Relaxed structures: Y2PdAg

In Y2PdAg, every Ag atom was replaced by Rh or Cd. Each began in the structure of Y2PdAg, and the atoms and the lattice relaxed within its symmetry.

Y2PdAg (P4/mmm), relaxed in r2SCAN (our DFT code):
{"group": "P4/mmm", "cell": {"a": 3.566, "c": 7.113}, "sites": [["Ag", "1d", 0.5, 0.5, 0.5], ["Pd", "1c", 0.5, 0.5, 0], ["Y", "2g", 0, 0, 0.2394]]}

Y2PdAg (P4/mmm), relaxed in PBEsol (our DFT code):
{"group": "P4/mmm", "cell": {"a": 3.525, "c": 7.04}, "sites": [["Ag", "1d", 0.5, 0.5, 0.5], ["Pd", "1c", 0.5, 0.5, 0], ["Y", "2g", 0, 0, 0.2395]]}

Y2PdAg (P4/mmm), relaxed in rev-vdW-DF2 (VASP):
{"group": "P4/mmm", "cell": {"a": 3.546, "c": 7.09}, "sites": [["Ag", "1d", 0.5, 0.5, 0.5], ["Pd", "1c", 0.5, 0.5, 0], ["Y", "2g", 0, 0, 0.2394]]}

Y2PdAg (P4/mmm), relaxed in BEEF-vdW (VASP):
{"group": "P4/mmm", "cell": {"a": 3.596, "c": 7.198}, "sites": [["Ag", "1d", 0.5, 0.5, 0.5], ["Pd", "1c", 0.5, 0.5, 0], ["Y", "2g", 0, 0, 0.2388]]}

Y2PdAg (P4/mmm), relaxed in revTPSS (VASP):
{"group": "P4/mmm", "cell": {"a": 3.545, "c": 7.064}, "sites": [["Ag", "1d", 0.5, 0.5, 0.5], ["Pd", "1c", 0.5, 0.5, 0], ["Y", "2g", 0, 0, 0.2398]]}

Y2PdAg (P4/mmm), relaxed in LDA (SIESTA):
{"group": "P4/mmm", "cell": {"a": 3.481, "c": 6.959}, "sites": [["Ag", "1d", 0.5, 0.5, 0.5], ["Pd", "1c", 0.5, 0.5, 0], ["Y", "2g", 0, 0, 0.2395]]}

Y2PdRh (P4/mmm), relaxed in rev-vdW-DF2 (VASP):
{"group": "P4/mmm", "cell": {"a": 3.432, "c": 6.944}, "sites": [["Pd", "1c", 0.5, 0.5, 0], ["Rh", "1d", 0.5, 0.5, 0.5], ["Y", "2g", 0, 0, 0.2582]]}

Y2PdRh (P4/mmm), relaxed in BEEF-vdW (VASP):
{"group": "P4/mmm", "cell": {"a": 3.469, "c": 7.062}, "sites": [["Pd", "1c", 0.5, 0.5, 0], ["Rh", "1d", 0.5, 0.5, 0.5], ["Y", "2g", 0, 0, 0.2592]]}

Y2PdRh (P4/mmm), relaxed in revTPSS (VASP):
{"group": "P4/mmm", "cell": {"a": 3.421, "c": 6.955}, "sites": [["Pd", "1c", 0.5, 0.5, 0], ["Rh", "1d", 0.5, 0.5, 0.5], ["Y", "2g", 0, 0, 0.2579]]}

Y2PdRh (P4/mmm), relaxed in LDA (SIESTA):
{"group": "P4/mmm", "cell": {"a": 3.375, "c": 6.832}, "sites": [["Pd", "1c", 0.5, 0.5, 0], ["Rh", "1d", 0.5, 0.5, 0.5], ["Y", "2g", 0, 0, 0.2572]]}

Y2PdCd (P4/mmm), relaxed in PBEsol (our DFT code):
{"group": "P4/mmm", "cell": {"a": 3.534, "c": 7.332}, "sites": [["Cd", "1d", 0.5, 0.5, 0.5], ["Pd", "1c", 0.5, 0.5, 0], ["Y", "2g", 0, 0, 0.2274]]}

Y2PdCd (P4/mmm), relaxed in BEEF-vdW (VASP):
{"group": "P4/mmm", "cell": {"a": 3.604, "c": 7.48}, "sites": [["Cd", "1d", 0.5, 0.5, 0.5], ["Pd", "1c", 0.5, 0.5, 0], ["Y", "2g", 0, 0, 0.2275]]}

Y2PdCd (P4/mmm), relaxed in LDA (SIESTA):
{"group": "P4/mmm", "cell": {"a": 3.495, "c": 7.203}, "sites": [["Cd", "1d", 0.5, 0.5, 0.5], ["Pd", "1c", 0.5, 0.5, 0], ["Y", "2g", 0, 0, 0.2284]]}
